Trigonal W3Cu2Al3 from first principles

This crystal was built from Ta3Cu2Al3 (P3m1; itself made from IrAl3 by substitution) by replacing Ta by W.

The geometry is from r2SCAN (our DFT code, 500 eV cutoff) under symmetry constraints. Values from PBEsol (our DFT code) follow a separate relaxation.

Computing times, on virtual CPUs of a shared AMD EPYC server
Method | k-points | One run
r2SCAN (our DFT code) | 10×10×5 | 83 s on 1 CPU
PBEsol (our DFT code) | 10×10×5 | 52 s on 1 CPU
TM (VASP) | 10×10×5 | not given
revTPSS (VASP) | 10×10×5 | not given
HSE06 (our DFT code) | 8×8×4 | 83 s on 4 CPUs
One run is the wall time to compute the 8-atom cell from scratch, at fixed geometry with those k-points, plus any analysis of its bands, orbitals and charges, which differs between methods.

The resistivity is only the part that phonons cause in a perfect, ordered crystal, by the Boltzmann equation with harmonic phonons and no thermal expansion. In tests, half of 74 compounds measured 1.1 to 2 times r2SCAN's value, or 1.2 to 2.1 times PBEsol's, in part from their defects. A quarter measured more, carbides often several times as much, and a few about a third less than was computed. Spin-orbit coupling is left out, and can matter with W: in tests with Ta, W, Re, Ir and Pt, leaving it out put the resistivity 4 to 36% low. With a mean free path under about 3 nm a real metal's resistivity begins to saturate. That is left out, and may be why PBEsol puts titanium's and vanadium's about 25% high. Vanadium's is 60% high in r2SCAN, which makes its coupling too strong. The mean over directions is the inverse of the mean conductivity, and is near a polycrystal's value.

Property | r2SCAN | PBEsol
Formation energy (eV/atom) | 0.157 | 0.160
Volume per atom (Å³) | 15.53 | 15.38
Resistivity from phonons at 300 K (mean over directions), in μΩ cm | 81.6 | 87.0
Bulk modulus (GPa) | n/a | 157

It has no band gap in r2SCAN, and the states at the Fermi level are mainly W d. It has none in HSE06 either. The force field EAM disagrees on the volume per atom, giving 16.93 Å³.

At 0 K, r2SCAN finds no imaginary vibration in a supercell of 256 atoms. In r2SCAN it is unstable against its elements.

The crystal is trigonal, P3m1 (No. 156), with a = 4.298 Å, c = 7.767 Å. Its sites are Al 1a (0, 0, 0.318), 1c (2/3, 1/3, 0.097), 1b (1/3, 2/3, 0.906); Cu 1b (1/3, 2/3, 0.221), 1c (2/3, 1/3, 0.787); W 1a (0, 0, 0.671), 1b (1/3, 2/3, 0.558), 1c (2/3, 1/3, 0.440).